Relaxed structures: Ta2N

In Ta2N, every Ta atom was replaced by Nb or W. Each began in the structure of Ta2N, and the atoms and the lattice relaxed within its symmetry.

Nb2N (P-31m), relaxed in PBE (VASP):
{"group": "P-31m", "cell": {"a": 5.309, "c": 4.991}, "sites": [["N", "1a", 0, 0, 0], ["N", "2d", "1/3", "2/3", 0.5], ["Nb", "6k", 0, 0.3336, 0.7513]]}

W2N (P-31m), relaxed in PBE (VASP):
{"group": "P-31m", "cell": {"a": 5.181, "c": 4.831}, "sites": [["N", "1a", 0, 0, 0], ["N", "2d", "1/3", "2/3", 0.5], ["W", "6k", 0, 0.3249, 0.7506]]}

W2N (P-31m), held on the lattice of Ta2N, relaxed in PBE (VASP):
{"group": "P-31m", "cell": {"a": 5.316, "c": 4.96}, "sites": [["N", "1a", 0, 0, 0], ["N", "2d", "1/3", "2/3", 0.5], ["W", "6k", 0, 0.3206, 0.7471]]}
